Ga4BPAs4 (Imm2)

The starting structure is that of GaAs (F-43m), with 1/5 of the As replaced by P and 1/5 of the Ga replaced by B in one ordered arrangement.

How was it computed?
The geometry is from r2SCAN (VASP, 520 eV cutoff) under symmetry constraints. Single-point runs followed with G0W0@r2SCAN (VASP). Values from PBEsol (VASP) follow a separate relaxation.

Computing times, on virtual CPUs of a shared AMD EPYC server
Method | k-points | One run
r2SCAN (VASP) | 9×9×9 | 3.7 min on 12 CPUs
PBEsol (VASP) | 9×9×9 | 4.2 min on 8 CPUs
TPSS (VASP) | 9×9×9 | 11 min on 8 CPUs
TASK (VASP) | 9×9×9 | 7.6 min on 6 CPUs
PBE0 (VASP) | 5×5×5 | 49 min on 16 CPUs
HSE06 (VASP) | 5×5×5 | 85 min on 16 CPUs
G0W0@r2SCAN (VASP) | 3×3×3 | 26 min on 16 CPUs
evGW0@r2SCAN (VASP) | 3×3×3 | 27 min on 16 CPUs
One run is the wall time to compute the 10-atom cell from scratch, at fixed geometry with those k-points, plus any analysis of its bands, orbitals and charges, which differs between methods.

The G0W0@r2SCAN gap is rough, as its basis and k-mesh aren't fully converged. The formation energy's elemental references include orthorhombic P.

Where are the atoms?
The crystal is orthorhombic (Imm2). Its primitive cell in extended XYZ format, in Å:
10
Lattice="0 -3.8222 0 -3.8367 0 0 1.9183 -1.9111 -13.8387" pbc="T T T"
B -1.918 -1.911 -8.377
P -1.918 -3.822 -9.419
Ga -1.918 -1.911 -13.73
Ga 0 -3.822 -10.796
Ga 0 -3.822 -5.768
Ga -1.918 -1.911 -2.832
As 0 -1.911 -7.252
As -1.918 -3.822 -4.306
As 0 -1.911 -1.366
As 0 -1.911 -12.267

What does the calculation predict?
Method | Band gap (eV) | Formation energy (eV/atom) | Volume per atom (Å³) | Harmonic-mean electron mass (m_e)
r2SCAN | 0.50 | −0.280 | 20.29 | 0.269
G0W0@r2SCAN | 0.93 | n/a | n/a | n/a
PBEsol | 0.15 | −0.161 | 20.16 | n/a

In r2SCAN the gap is direct; the valence edge is mainly As p. The self-consistent evGW0@r2SCAN in the program VASP gives a band gap of 0.96 eV. PBE0 typically makes a semiconductor's gap 0.5 eV too wide. The hybrid PBE0 in the program VASP disagrees on the band gap, giving 1.62 eV.

What is known of its stability?
At 0 K, the machine-learned potential PET-MAD-S 1.6 finds no imaginary vibration in a supercell of 40 atoms.